Relaxed structures: Y9In3O2

Shear strain was applied to Y9In3O2 between [11-20] and [1-100]. The strain is the decrease of the right angle between them, in hundredths of a radian. Indices refer to the conventional cell of the ordered crystal (P-3m1). Only the atoms relaxed in the strained cells.

Y9In3O2 (P-3m1), relaxed in PBEsol (Quantum ESPRESSO):
{"group": "P-3m1", "cell": {"a": 6.724, "c": 8.251}, "sites": [["In", "1a", 0, 0, 0], ["In", "2d", "1/3", "2/3", 0.6674], ["O", "2d", "1/3", "2/3", 0.1594], ["Y", "3e", 0, 0.5, 0], ["Y", "6i", 0.1686, 0.3373, 0.331]]}

Y9In3O2 (P-3m1), +1.8% shear strain between [11-20] and [1-100], relaxed in r2SCAN (VASP):
{"group": "P-1", "cell": {"a": 6.754, "b": 6.807, "c": 8.369, "alpha": 90.0, "beta": 90.0, "gamma": 119.22}, "sites": [["In", "1a", 0, 0, 0], ["In", "2i", 0.3333, 0.6662, 0.3327], ["O", "2i", 0.3334, 0.6677, 0.8431], ["Y", "1c", 0, 0.5, 0], ["Y", "1d", 0.5, 0, 0], ["Y", "1e", 0.5, 0.5, 0], ["Y", "2i", 0.1683, 0.8326, 0.6682], ["Y", "2i", 0.1691, 0.3389, 0.6695], ["Y", "2i", 0.3372, 0.1678, 0.3312]]}

Y9In3O2 (P-3m1), +1.8% shear strain between [11-20] and [1-100], relaxed in PBEsol (Quantum ESPRESSO):
{"group": "P-1", "cell": {"a": 6.672, "b": 6.725, "c": 8.251, "alpha": 90.0, "beta": 90.0, "gamma": 119.22}, "sites": [["In", "1a", 0, 0, 0], ["In", "2i", "1/3", 0.6663, 0.3326], ["O", "2i", 0.3333, 0.6674, 0.8406], ["Y", "1c", 0, 0.5, 0], ["Y", "1d", 0.5, 0, 0], ["Y", "1e", 0.5, 0.5, 0], ["Y", "2i", 0.1683, 0.8322, 0.6685], ["Y", "2i", 0.169, 0.3384, 0.6693], ["Y", "2i", 0.3372, 0.1681, 0.3311]]}

Y9In3O2 (P-3m1), +3.6% shear strain between [11-20] and [1-100], relaxed in r2SCAN (VASP):
{"group": "P-1", "cell": {"a": 6.701, "b": 6.808, "c": 8.369, "alpha": 90.0, "beta": 90.0, "gamma": 118.44}, "sites": [["In", "1a", 0, 0, 0], ["In", "2i", 0.3333, 0.6658, 0.3327], ["O", "2i", 0.3334, 0.6687, 0.843], ["Y", "1c", 0, 0.5, 0], ["Y", "1d", 0.5, 0, 0], ["Y", "1e", 0.5, 0.5, 0], ["Y", "2i", 0.1681, 0.8339, 0.6676], ["Y", "2i", 0.1696, 0.3406, 0.6701], ["Y", "2i", 0.337, 0.167, 0.3312]]}

Y9In3O2 (P-3m1), +3.6% shear strain between [11-20] and [1-100], relaxed in PBEsol (Quantum ESPRESSO):
{"group": "P-1", "cell": {"a": 6.62, "b": 6.725, "c": 8.251, "alpha": 90.0, "beta": 90.0, "gamma": 118.44}, "sites": [["In", "1a", 0, 0, 0], ["In", "2i", 0.3333, 0.6659, 0.3326], ["O", "2i", 0.3333, 0.6681, 0.8405], ["Y", "1c", 0, 0.5, 0], ["Y", "1d", 0.5, 0, 0], ["Y", "1e", 0.5, 0.5, 0], ["Y", "2i", 0.1681, 0.8332, 0.668], ["Y", "2i", 0.1694, 0.3396, 0.6697], ["Y", "2i", 0.3372, 0.1676, 0.3311]]}

Y9In3O2 (P-3m1), +5.4% shear strain between [11-20] and [1-100], relaxed in r2SCAN (VASP):
{"group": "P-1", "cell": {"a": 6.648, "b": 6.809, "c": 8.369, "alpha": 90.0, "beta": 90.0, "gamma": 117.66}, "sites": [["In", "1a", 0, 0, 0], ["In", "2i", 0.3333, 0.6654, 0.3328], ["O", "2i", 0.3335, 0.6696, 0.8428], ["Y", "1c", 0, 0.5, 0], ["Y", "1d", 0.5, 0, 0], ["Y", "1e", 0.5, 0.5, 0], ["Y", "2i", 0.1681, 0.8353, 0.6671], ["Y", "2i", 0.1702, 0.3421, 0.6705], ["Y", "2i", 0.3367, 0.1662, 0.3313]]}

Y9In3O2 (P-3m1), +5.4% shear strain between [11-20] and [1-100], relaxed in PBEsol (Quantum ESPRESSO):
{"group": "P-1", "cell": {"a": 6.568, "b": 6.727, "c": 8.251, "alpha": 90.0, "beta": 90.0, "gamma": 117.66}, "sites": [["In", "1a", 0, 0, 0], ["In", "2i", 0.3333, 0.6655, 0.3327], ["O", "2i", 0.3332, 0.6688, 0.8404], ["Y", "1c", 0, 0.5, 0], ["Y", "1d", 0.5, 0, 0], ["Y", "1e", 0.5, 0.5, 0], ["Y", "2i", 0.168, 0.8343, 0.6675], ["Y", "2i", 0.1698, 0.3408, 0.67], ["Y", "2i", 0.3372, 0.1671, 0.3311]]}
